Relaxed structures: ScOBr

In ScOBr, a fraction x of the Sc atoms was replaced by V. Every composition used one cell of 12 atoms with 4 of these sites, and the atoms and the lattice relaxed.

Sc3VO4Br4 (Fmm2), spin-polarized, relaxed in rVV10:
{"group": "Fmm2", "cell": {"a": 7.116, "b": 7.846, "c": 17.153}, "sites": [["Br", "8c", 0, 0.2492, 0.1702], ["Br", "8d", 0.2404, 0, 0.8334], ["O", "8c", 0, 0.2428, 0.9809], ["O", "8d", 0.2468, 0, 0.5166], ["Sc", "4a", 0, 0, 0.4457], ["Sc", "8b", 0.25, 0.25, 0.0536], ["V", "4a", 0, 0, 0.945]]}

Sc3VO4Br4 (Fmm2), spin-polarized, relaxed in r2SCAN+D3(BJ)-ATM:
{"group": "Fmm2", "cell": {"a": 7.042, "b": 7.779, "c": 17.322}, "sites": [["Br", "8c", 0, 0.2496, 0.6668], ["Br", "8d", 0.2405, 0, 0.8368], ["O", "8c", 0, 0.2432, 0.9817], ["O", "8d", 0.2482, 0, 0.5157], ["Sc", "4a", 0, 0, 0.4467], ["Sc", "8b", 0.25, 0.25, 0.0525], ["V", "4a", 0, 0, 0.9465]]}

ScVO2Br2 (Pmm2), spin-polarized, relaxed in r2SCAN+D3(BJ):
{"group": "Pmm2", "cell": {"a": 3.488, "b": 3.848, "c": 8.519}, "sites": [["Br", "1b", 0, 0.5, 0.6621], ["Br", "1c", 0.5, 0, 0.323], ["O", "1b", 0, 0.5, 0.0408], ["O", "1c", 0.5, 0, 0.9703], ["Sc", "1d", 0.5, 0.5, 0.8954], ["V", "1a", 0, 0, 0.1084]]}

ScVO2Br2 (Pmm2), spin-polarized, relaxed in rVV10:
{"group": "Pmm2", "cell": {"a": 3.536, "b": 3.861, "c": 8.478}, "sites": [["Br", "1b", 0, 0.5, 0.6568], ["Br", "1c", 0.5, 0, 0.3264], ["O", "1b", 0, 0.5, 0.0442], ["O", "1c", 0.5, 0, 0.968], ["Sc", "1d", 0.5, 0.5, 0.8931], ["V", "1a", 0, 0, 0.1115]]}

ScVO2Br2 (Pmm2), spin-polarized, relaxed in r2SCAN+D3(BJ)-ATM:
{"group": "Pmm2", "cell": {"a": 3.49, "b": 3.851, "c": 8.579}, "sites": [["Br", "1b", 0, 0.5, 0.6643], ["Br", "1c", 0.5, 0, 0.3208], ["O", "1b", 0, 0.5, 0.0405], ["O", "1c", 0.5, 0, 0.9706], ["Sc", "1d", 0.5, 0.5, 0.8962], ["V", "1a", 0, 0, 0.1076]]}

ScV3O4Br4 (Fmm2), spin-polarized, relaxed in rVV10:
{"group": "Fmm2", "cell": {"a": 6.98, "b": 7.638, "c": 16.872}, "sites": [["Br", "8c", 0, 0.2496, 0.8361], ["Br", "8d", 0.2428, 0, 0.6686], ["O", "8c", 0, 0.2414, 0.519], ["O", "8d", 0.249, 0, 0.4774], ["Sc", "4a", 0, 0, 0.0527], ["V", "4a", 0, 0, 0.5553], ["V", "8b", 0.25, 0.25, 0.4449]]}

ScV3O4Br4 (Fmm2), spin-polarized, relaxed in r2SCAN+D3(BJ)-ATM:
{"group": "Fmm2", "cell": {"a": 6.901, "b": 7.599, "c": 17.066}, "sites": [["Br", "8c", 0, 0.2492, 0.839], ["Br", "8d", 0.2427, 0, 0.6649], ["O", "8c", 0, 0.2425, 0.5174], ["O", "8d", 0.2476, 0, 0.4797], ["Sc", "4a", 0, 0, 0.0517], ["V", "4a", 0, 0, 0.5531], ["V", "8b", 0.25, 0.25, 0.4466]]}

VOBr (Pmmn), spin-polarized, relaxed in r2SCAN+D3(BJ):
{"group": "Pmmn", "origin": 2, "cell": {"a": 3.414, "b": 3.75, "c": 8.414}, "sites": [["Br", "2b", 0.25, 0.75, 0.3262], ["O", "2b", 0.25, 0.75, 0.9611], ["V", "2a", 0.25, 0.25, 0.8932]]}

VOBr (Pmmn), spin-polarized, relaxed in rVV10:
{"group": "Pmmn", "origin": 2, "cell": {"a": 3.466, "b": 3.773, "c": 8.327}, "sites": [["Br", "2b", 0.25, 0.75, 0.3303], ["O", "2b", 0.25, 0.75, 0.9563], ["V", "2a", 0.25, 0.25, 0.8915]]}

VOBr (Pmmn), spin-polarized, relaxed in r2SCAN+D3(BJ)-ATM:
{"group": "Pmmn", "origin": 2, "cell": {"a": 3.417, "b": 3.753, "c": 8.476}, "sites": [["Br", "2b", 0.25, 0.75, 0.324], ["O", "2b", 0.25, 0.75, 0.9614], ["V", "2a", 0.25, 0.25, 0.894]]}
